Relaxed structures: CaGa2S4

One point defect at a time was put into CaGa2S4: Ca vacancy; Ga-on-Ca antisite; F interstitial. The perfect cell has 28 atoms. Its lattice was held, and the atoms relaxed.

CaGa2S4 (Cccm), relaxed in PBEsol (GPAW):
{"group": "Cccm", "cell": {"a": 6.006, "b": 9.992, "c": 10.053}, "sites": [["Ca", "4b", 0, 0.5, 0.25], ["Ga", "8l", 0.002, 0.2324, 0], ["S", "8k", 0.25, 0.25, 0.1747], ["S", "8l", 0.2243, 0.4236, 0.5]]}

A neutral Ca vacancy in CaGa2S4 (Cccm), 28-atom cell, relaxed in PBEsol (GPAW):
{"group": "I222", "cell": {"a": 6.006, "b": 9.992, "c": 20.105}, "sites": [["Ca", "2b", 0, 0.5, 0.5], ["Ca", "4j", 0, 0.5, 0.2514], ["Ga", "8k", 0.0007, 0.2389, 0.8782], ["Ga", "8k", 0.0019, 0.2334, 0.3743], ["S", "8k", 0.2292, 0.4242, 0.1283], ["S", "8k", 0.2294, 0.4228, 0.6248], ["S", "8k", 0.2426, 0.253, 0.4622], ["S", "8k", 0.2444, 0.2485, 0.7883]]}

A neutral Ga-on-Ca antisite in CaGa2S4 (Cccm), 28-atom cell, spin-polarized, relaxed in PBEsol (GPAW):
{"group": "I222", "cell": {"a": 6.006, "b": 9.992, "c": 20.105}, "sites": [["Ca", "2b", 0, 0.5, 0.5], ["Ca", "4j", 0, 0.5, 0.2492], ["Ga", "2d", 0, 0.5, 0], ["Ga", "8k", 0.0019, 0.2329, 0.8759], ["Ga", "8k", 0.0023, 0.2315, 0.3759], ["S", "8k", 0.2227, 0.4241, 0.1224], ["S", "8k", 0.224, 0.4233, 0.6251], ["S", "8k", 0.2485, 0.2526, 0.963], ["S", "8k", 0.2498, 0.2502, 0.7881]]}

A neutral F interstitial in CaGa2S4 (Cccm), 28-atom cell, relaxed in PBEsol (GPAW):
{"group": "C2", "cell": {"a": 22.451, "b": 6.006, "c": 9.992, "beta": 116.43}, "sites": [["Ca", "2a", 0, 0.7069, 0], ["Ca", "2b", 0, 0.1368, 0.5], ["Ca", "4c", 0.2485, 0.1159, 0.7483], ["F", "2a", 0, 0.0513, 0], ["Ga", "4c", 0.1231, 0.1232, 0.355], ["Ga", "4c", 0.1242, 0.1274, 0.8957], ["Ga", "4c", 0.1263, 0.6197, 0.8578], ["Ga", "4c", 0.1273, 0.6266, 0.399], ["S", "4c", 0.0385, 0.3769, 0.7896], ["S", "4c", 0.0391, 0.8701, 0.3064], ["S", "4c", 0.1246, 0.4056, 0.2047], ["S", "4c", 0.1246, 0.9016, 0.7034], ["S", "4c", 0.1262, 0.3474, 0.552], ["S", "4c", 0.1324, 0.8449, 0.0544], ["S", "4c", 0.2125, 0.8798, 0.461], ["S", "4c", 0.2128, 0.3703, 0.9628]]}
